Trigonal PbZnI4 from first principles

PbZnI4 was derived from PbCdI4 (P3m1; itself made from PbI2 by substitution) by replacing Cd by Zn.

How was it computed?
GPAW relaxed the cell in PBE+D3(BJ), with GPAW's PBE PAW data sets, plane waves to 550 eV, Gaussian smearing of 0.02 eV, D3(BJ) dispersion. That geometry also served for the hybrid PBE0@PBE (GPAW) and optB88-vdW+U (VASP; U = 7.5 eV on Zn d).

Computing times, on virtual CPUs of a shared server
Method | k-points | One run
PBE+D3(BJ) (GPAW) | 7×7×2 | 3.1 min on 2 CPUs
optB88-vdW+U (VASP) | 7×7×2 | not given
SCAN (VASP) | 7×7×2 | not given
PBE0@PBE (GPAW) | 4×4×1 | 59 s on 2 CPUs
One run is the wall time to compute the 6-atom cell from scratch, at fixed geometry with those k-points, plus any analysis of its bands, orbitals and charges, which differs between methods.

The PBE0@PBE k-mesh misses a band edge, which was reached by a step of 0.58 eV along the PBE+D3(BJ) bands. Spin-orbit coupling is left out of the properties listed below, though the crystal holds I and Pb. The formation energy's elemental references include the I2 molecule. In PBE+D3(BJ), the valence edge lies off the points of symmetry and was only roughly located, which at times puts the hole mass 10% or more off.

Where are the atoms?
The crystal is trigonal (P3m1). Its primitive cell in POSCAR format:
PbZnI4
1.0
4.2226 0 0
-2.1113 3.6569 0
0 0 13.9902
Zn I Pb
1 4 1
Direct
0.6667 0.3333 0.9996
0 0 0.8878
0.3333 0.6667 0.1116
0.3333 0.6667 0.6484
0.6667 0.3333 0.3524
0 0 0.5003

Zn has 6 I at 2.90 Å; Pb has 6 I at 3.20 Å.

What does the calculation predict?
Property | PBE+D3(BJ) | PBE0@PBE | optB88-vdW+U
Band gap (eV) | 1.39 | 2.70 | 1.39
Formation energy (eV/atom) | −0.826 | n/a | n/a
Volume per atom (Å³) | 36.01 | n/a | n/a
Harmonic-mean electron mass (m_e) | 0.463 | n/a | 0.455
Harmonic-mean hole mass (m_e) | 0.80 | n/a | 0.71

In PBE+D3(BJ) the gap is indirect; the valence edge is mainly I p; the conduction edge is mainly Zn s and I p.

What is known of its stability?
At 0 K, the machine-learned potential PET-OMat-S+D3(BJ) finds no imaginary vibration in a supercell of 24 atoms.